Hf3TiC2N2 (P4mm)

The starting structure is that of HfN (Fm-3m), with 1/4 of the Hf replaced by Ti and 1/2 of the N replaced by C in one ordered arrangement.

The DFT code relaxed the cell in PBE, with the DFT code's soft PAW datasets, plane waves to 420 eV, Gaussian smearing of 0.1 eV. A copy was also relaxed with the machine-learned potential PET-OMAD-S and r2SCAN.

Computing times, on virtual CPUs of a shared Intel Xeon (Granite Rapids) server
Method | k-points | One run
PBE | 12×12×4 | 2.2 min on 1 CPU
r2SCAN | 12×12×4 | 2.5 min on 1 CPU
PET-OMAD-S | n/a | under 1 s on 1 CPU
One run is the wall time to compute the 8-atom cell from scratch, at fixed geometry with those k-points, plus any analysis of its bands, orbitals and charges, which differs between methods.

The density of states is a broadened average over interpolated bands, and can be 20% or more from the value at the Fermi level itself. The formation energy's elemental references include diamond-cubic C.

The crystal is tetragonal (P4mm). Its primitive cell in JSON:
{"lattice_angstrom": [[3.2179, 0.0, 0.0], [0.0, -3.2179, 0.0], [0.0, 0.0, -9.0557]], "species": ["C", "C", "N", "N", "Ti", "Hf", "Hf", "Hf"], "fractional": [[0.0, 0.0, 0.2607], [0.5, 0.5, 0.9954], [0.5, 0.5, 0.5024], [0.0, 0.0, 0.7402], [0.0, 0.0, 0.4931], [0.0, 0.0, 0.0048], [0.5, 0.5, 0.258], [0.5, 0.5, 0.7454]]}

At 0 K, PBE finds no imaginary vibration at the zone centre.

Property | PBE | PET-OMAD-S | r2SCAN
Formation energy (eV/atom) | −1.330 | −1.483 | −1.527
Volume per atom (Å³) | 11.72 | 11.36 | 11.60
Bulk modulus (GPa) | 245 | 244 | n/a
Density of states at E_F (states/eV per atom) | 0.25 | n/a | 0.23
Shear modulus (GPa) | 188 | 168 | n/a
Highest phonon at Γ (cm⁻¹) | 613 | 633 | n/a

It has no band gap in PBE, and the states at the Fermi level are mainly Ti d and Hf d.